Relaxed structures: Fe5Co3Pt8

In Fe5Co3Pt8, one Fe atom in 10 (site 3 of 5) was replaced by Ga or Ru. All runs used one cell of 32 atoms, in which the atoms and the lattice relaxed.

Fe5Co3Pt8 (Pm), spin-polarized, relaxed in r2SCAN:
{"group": "Pm", "cell": {"a": 5.43, "b": 3.721, "c": 11.191, "beta": 103.84}, "sites": [["Co", "1a", 0.1253, 0, 0.2509], ["Co", "1a", 0.7497, 0, 0.4991], ["Co", "1a", 0.8751, 0, 0.75], ["Fe", "1a", 0.2476, 0, 0.4958], ["Fe", "1a", 0.3762, 0, 0.7519], ["Fe", "1a", 0.4995, 0, 0.9989], ["Fe", "1a", 0.627, 0, 0.2541], ["Fe", "1a", 0.9997, 0, 0.9993], ["Pt", "1b", 0.0611, 0.5, 0.6249], ["Pt", "1b", 0.1859, 0.5, 0.8744], ["Pt", "1b", 0.312, 0.5, 0.1258], ["Pt", "1b", 0.4374, 0.5, 0.375], ["Pt", "1b", 0.5637, 0.5, 0.6247], ["Pt", "1b", 0.6888, 0.5, 0.8743], ["Pt", "1b", 0.8135, 0.5, 0.1258], ["Pt", "1b", 0.9375, 0.5, 0.375]]}

Fe5Co3Pt8 (Pm), spin-polarized, relaxed in HSE06:
{"group": "Pm", "cell": {"a": 5.536, "b": 3.671, "c": 11.405, "beta": 103.38}, "sites": [["Co", "1a", 0.1255, 0, 0.2503], ["Co", "1a", 0.7507, 0, 0.4999], ["Co", "1a", 0.874, 0, 0.7495], ["Fe", "1a", 0.2501, 0, 0.4959], ["Fe", "1a", 0.374, 0, 0.7527], ["Fe", "1a", 0.4996, 0, 0.0002], ["Fe", "1a", 0.6283, 0, 0.2514], ["Fe", "1a", 0.9978, 0, 0.0001], ["Pt", "1b", 0.0648, 0.5, 0.6248], ["Pt", "1b", 0.1839, 0.5, 0.8751], ["Pt", "1b", 0.3121, 0.5, 0.1257], ["Pt", "1b", 0.44, 0.5, 0.3745], ["Pt", "1b", 0.5598, 0.5, 0.6249], ["Pt", "1b", 0.686, 0.5, 0.8742], ["Pt", "1b", 0.8135, 0.5, 0.1256], ["Pt", "1b", 0.9397, 0.5, 0.3753]]}

Ga substituting for Fe (site 3 of 5) in Fe5Co3Pt8 (Pm), 1 in 10, spin-polarized, relaxed in r2SCAN:
32
Lattice="3.6957 5.4563 -0.0043 -3.6957 5.4563 -0.0043 0 -2.7366 10.9381" pbc="T T T"
Ga 0 2.728 0.014
Fe 0 8.182 -0.004
Pt -1.808 4.099 1.38
Pt 1.808 4.099 1.38
Pt -1.894 6.812 1.377
Pt 1.894 6.812 1.377
Co 0 5.499 2.742
Co 0 -0.046 2.756
Fe 0 8.184 2.771
Fe 0 2.726 2.877
Pt -1.856 4.09 4.101
Pt 1.856 4.09 4.101
Pt -1.83 6.818 4.098
Pt 1.83 6.818 4.098
Fe 0 0.009 5.396
Co 0 2.715 5.448
Fe 0 5.441 5.416
Co 0 8.19 5.452
Pt -1.855 1.364 6.828
Pt 1.855 1.364 6.828
Pt -1.841 4.082 6.825
Pt 1.841 4.082 6.825
Fe 0 -0.008 8.122
Co 0 2.765 8.197
Fe 0 5.449 8.213
Co 0 8.133 8.195
Pt -1.804 1.364 9.554
Pt 1.804 1.364 9.554
Pt -1.89 4.075 9.551
Pt 1.89 4.075 9.551
Fe 0 2.827 10.927
Fe 0 8.068 10.915

Ga substituting for Fe (site 3 of 5) in Fe5Co3Pt8 (Pm), 1 in 10, spin-polarized, relaxed in PBEsol:
32
Lattice="3.6882 5.3787 -0.0053 -3.6882 5.3787 -0.0053 0 -2.6999 10.7563" pbc="T T T"
Ga 0 2.69 -0.001
Fe 0 10.683 -0.003
Pt -1.835 4.042 1.358
Pt 1.835 4.042 1.358
Pt -1.847 6.71 1.356
Pt 1.847 6.71 1.356
Co 0 -0.012 2.691
Co 0 5.384 2.702
Fe 0 8.065 2.713
Fe 0 2.686 2.804
Pt -1.856 4.031 4.033
Pt 1.856 4.031 4.033
Pt -1.836 6.718 4.03
Pt 1.836 6.718 4.03
Co 0 2.685 5.344
Fe 0 0.001 5.365
Fe 0 5.367 5.351
Co 0 8.063 5.37
Pt -1.844 1.352 6.714
Pt 1.844 1.352 6.714
Pt -1.837 4.015 6.712
Pt 1.837 4.015 6.712
Fe 0 -0.007 7.977
Co 0 8.049 8.045
Co 0 2.694 8.076
Fe 0 5.37 8.055
Pt -1.843 1.348 9.39
Pt 1.843 1.348 9.39
Pt -1.855 4.014 9.388
Pt 1.855 4.014 9.388
Fe 0 2.754 10.738
Fe 0 5.367 10.74

Ga substituting for Fe (site 3 of 5) in Fe5Co3Pt8 (Pm), 1 in 10, spin-polarized, relaxed in HSE06:
32
Lattice="3.6509 5.5501 0.0143 -3.6509 5.5501 0.0143 0 -2.7462 11.1413" pbc="T T T"
Ga 0 2.775 0.011
Fe 0 5.656 0.022
Fe 0 8.324 0.031
Pt -1.764 4.17 1.415
Pt 1.764 4.17 1.415
Pt -1.896 6.939 1.422
Pt 1.896 6.939 1.422
Co 0 -0.042 2.798
Co 0 5.607 2.803
Fe 0 8.335 2.815
Fe 0 2.783 2.909
Pt -1.826 4.174 4.193
Pt 1.826 4.174 4.193
Pt -1.813 6.952 4.199
Pt 1.813 6.952 4.199
Fe 0 0.023 5.492
Fe 0 5.557 5.542
Co 0 2.786 5.595
Co 0 8.345 5.608
Pt -1.824 1.393 6.969
Pt 1.824 1.393 6.969
Pt -1.824 4.194 6.976
Pt 1.824 4.194 6.976
Fe 0 0.014 8.29
Co 0 2.847 8.361
Fe 0 5.573 8.4
Co 0 8.297 8.375
Pt -1.764 1.415 9.753
Pt 1.764 1.415 9.753
Pt -1.88 4.18 9.761
Pt 1.88 4.18 9.761
Fe 0 8.246 11.164

Ru substituting for Fe (site 3 of 5) in Fe5Co3Pt8 (Pm), 1 in 10, spin-polarized, relaxed in r2SCAN:
32
Lattice="3.7491 5.426 -0.0088 -3.7491 5.426 -0.0088 0 -2.7306 10.8494" pbc="T T T"
Pt -1.921 4.076 1.365
Pt 1.921 4.076 1.365
Pt -1.827 6.773 1.36
Pt 1.827 6.773 1.36
Co 0 0.013 2.731
Fe 0 2.71 2.712
Co 0 5.406 2.727
Fe 0 8.133 2.772
Pt -1.868 4.064 4.065
Pt 1.868 4.064 4.065
Pt -1.888 6.776 4.061
Pt 1.888 6.776 4.061
Fe 0 -0.016 5.366
Co 0 2.719 5.416
Fe 0 5.426 5.373
Co 0 8.117 5.399
Pt -1.854 1.352 6.77
Pt 1.854 1.352 6.77
Pt -1.896 4.052 6.765
Pt 1.896 4.052 6.765
Co 0 2.696 8.114
Fe 0 5.411 8.109
Co 0 8.13 8.105
Fe 0 -0.015 8.202
Pt -1.922 1.351 9.473
Pt 1.922 1.351 9.473
Pt -1.828 4.042 9.468
Pt 1.828 4.042 9.468
Fe 0 -2.673 10.841
Ru 0 -0.018 10.836
Fe 0 2.637 10.834
Fe 0 5.409 10.824

Ru substituting for Fe (site 3 of 5) in Fe5Co3Pt8 (Pm), 1 in 10, spin-polarized, relaxed in PBEsol:
32
Lattice="3.7229 5.3476 -0.0031 -3.7229 5.3476 -0.0031 0 -2.6799 10.697" pbc="T T T"
Pt -1.884 4.019 1.348
Pt 1.884 4.019 1.348
Pt -1.84 6.676 1.347
Pt 1.84 6.676 1.347
Co 0 -0.004 2.7
Fe 0 2.674 2.696
Co 0 5.349 2.695
Fe 0 8.018 2.714
Pt -1.863 4.007 4.013
Pt 1.863 4.007 4.013
Pt -1.861 6.684 4.011
Pt 1.861 6.684 4.011
Fe 0 -0.003 5.317
Co 0 2.672 5.342
Fe 0 5.345 5.317
Co 0 8.017 5.347
Pt -1.858 1.342 6.679
Pt 1.858 1.342 6.679
Pt -1.861 3.996 6.677
Pt 1.861 3.996 6.677
Fe 0 -0.007 8.03
Co 0 2.673 8.005
Fe 0 5.344 8.003
Co 0 8.013 7.999
Pt -1.883 1.342 9.346
Pt 1.883 1.342 9.346
Pt -1.839 3.995 9.344
Pt 1.839 3.995 9.344
Fe 0 -2.658 10.693
Ru 0 -0.006 10.693
Fe 0 2.646 10.69
Fe 0 5.342 10.683

Ru substituting for Fe (site 3 of 5) in Fe5Co3Pt8 (Pm), 1 in 10, spin-polarized, relaxed in HSE06:
32
Lattice="3.695 5.5304 -0.0143 -3.695 5.5304 -0.0143 0 -2.7938 11.0759" pbc="T T T"
Fe 0 0.103 0.003
Fe 0 5.429 -0.008
Fe 0 8.296 -0.005
Pt -1.895 4.153 1.383
Pt 1.895 4.153 1.383
Pt -1.803 6.904 1.375
Pt 1.803 6.904 1.375
Fe 0 2.762 2.727
Co 0 0.027 2.785
Co 0 5.493 2.765
Fe 0 8.285 2.768
Pt -1.854 4.135 4.139
Pt 1.854 4.135 4.139
Pt -1.852 6.906 4.133
Pt 1.852 6.906 4.133
Fe 0 -0.013 5.528
Co 0 2.748 5.51
Fe 0 5.515 5.46
Co 0 8.285 5.507
Pt -1.864 1.35 6.908
Pt 1.864 1.35 6.908
Pt -1.836 4.143 6.902
Pt 1.836 4.143 6.902
Co 0 2.686 8.265
Fe 0 5.507 8.308
Co 0 8.327 8.257
Fe 0 -0.023 8.434
Pt -1.913 1.37 9.673
Pt 1.913 1.37 9.673
Pt -1.778 4.107 9.665
Pt 1.778 4.107 9.665
Ru 0 -0.029 11.035
